Relaxed structures: PtPdNi2

In PtPdNi2, every Ni atom was replaced by Si, Fe or Co. Each began in the structure of PtPdNi2, and the atoms and the lattice relaxed within its symmetry.

PtPdSi2 (Pmmm), held on the lattice of PtPdNi2, relaxed in PBE (VASP):
{"group": "Pmmm", "cell": {"a": 2.714, "b": 3.622, "c": 5.421}, "sites": [["Pd", "1f", 0.5, 0.5, 0], ["Pt", "1h", 0.5, 0.5, 0.5], ["Si", "2q", 0, 0, 0.2455]]}
